Relaxed structures: GaAl4PAs4

One point defect at a time was put into GaAl4PAs4: Ga-on-P antisite; As vacancy (site 2 of 4); As vacancy (site 3 of 4). The perfect cell has 40 atoms. Its lattice was held, and the atoms relaxed.

A neutral Ga-on-P antisite in GaAl4PAs4 (R3m), 40-atom cell, spin-polarized, relaxed in PBE:
{"group": "R3m", "cell": {"a": 8.043, "c": 49.233}, "sites": [["Al", "3a", 0, 0, 0.1993], ["Al", "3a", 0, 0, 0.3987], ["Al", "3a", 0, 0, 0.8007], ["Al", "3a", 0, 0, 0.999], ["Al", "9b", 0.0014, 0.5007, 0.2001], ["Al", "9b", 0.0131, 0.5066, 0.3989], ["Al", "9b", 0.1667, 0.3334, 0.1324], ["Al", "9b", 0.1671, 0.3342, 0.335], ["As", "3a", 0, 0, 0.2494], ["As", "3a", 0, 0, 0.4489], ["As", "3a", 0, 0, 0.6514], ["As", "3a", 0, 0, 0.8508], ["As", "9b", 0.0009, 0.5005, 0.2503], ["As", "9b", 0.003, 0.5015, 0.4493], ["As", "9b", 0.167, 0.334, 0.1828], ["As", "9b", 0.1684, 0.3368, 0.9841], ["Ga", "3a", 0, 0, 0.0508], ["Ga", "3a", 0, 0, 0.6011], ["Ga", "9b", 0.1674, 0.3349, 0.9337], ["P", "9b", 0.0014, 0.5007, 0.0501]]}

A neutral As vacancy (site 2 of 4) in GaAl4PAs4 (R3m), 40-atom cell, spin-polarized, relaxed in PBE:
39
Lattice="4.0214 6.9653 0 4.0214 -6.9653 0 0 4.6435 -16.411" pbc="T T T"
Al 7.974 4.541 -16.382
As 3.998 2.296 -15.658
As 1.977 5.769 -15.685
As 5.988 5.793 -15.557
As 4.004 9.187 -15.443
Ga 1.707 5.609 -13.263
Ga 4.071 2.353 -13.169
Ga 5.842 5.867 -13.012
Ga 4.013 8.924 -12.815
As 3.976 0.026 -12.29
As 2.014 3.414 -12.281
As 6.075 3.485 -12.303
Al 4.113 7.143 -10.218
Al 4.075 0.033 -9.814
Al 6.003 3.533 -9.847
Al 2.072 3.578 -9.818
As 2.047 1.225 -9.067
As 6.121 1.189 -9.082
As 4.055 4.85 -9.111
As 4.027 -2.298 -9
Al 2.008 1.184 -6.563
Al 6.073 1.177 -6.576
Al 4.035 4.729 -6.599
Al 4.028 -2.302 -6.52
As 4.041 2.37 -5.779
As 4.034 -4.629 -5.666
As 2.018 -1.127 -5.682
As 6.041 -1.133 -5.693
Al 4.022 2.333 -3.256
Al 4.014 -4.662 -3.167
Al 1.995 -1.159 -3.188
Al 6.027 -1.163 -3.203
P 4.014 0.012 -2.477
P 2.015 3.475 -2.459
P 6.018 3.478 -2.453
P 4 6.939 -2.399
Al 4.026 -0.023 -0.072
Al 2.018 3.483 -0.05
Al 5.98 3.453 -0.045

A neutral As vacancy (site 3 of 4) in GaAl4PAs4 (R3m), 40-atom cell, spin-polarized, relaxed in PBE:
{"group": "R3m", "cell": {"a": 8.043, "c": 49.233}, "sites": [["Al", "3a", 0, 0, 0.0029], ["Al", "3a", 0, 0, 0.1998], ["Al", "3a", 0, 0, 0.3985], ["Al", "3a", 0, 0, 0.8084], ["Al", "9b", 0.0027, 0.5013, 0.7989], ["Al", "9b", 0.0049, 0.5025, 0.3998], ["Al", "9b", 0.1678, 0.3356, 0.3346], ["Al", "9b", 0.174, 0.348, 0.5305], ["As", "3a", 0, 0, 0.2503], ["As", "3a", 0, 0, 0.4489], ["As", "3a", 0, 0, 0.6496], ["As", "9b", 0.001, 0.5005, 0.8491], ["As", "9b", 0.0018, 0.5009, 0.6514], ["As", "9b", 0.0117, 0.5058, 0.4508], ["As", "9b", 0.1698, 0.3396, 0.5814], ["Ga", "3a", 0, 0, 0.5979], ["Ga", "9b", 0.0016, 0.5008, 0.6006], ["P", "3a", 0, 0, 0.0522], ["P", "9b", 0.1672, 0.3344, 0.3835]]}
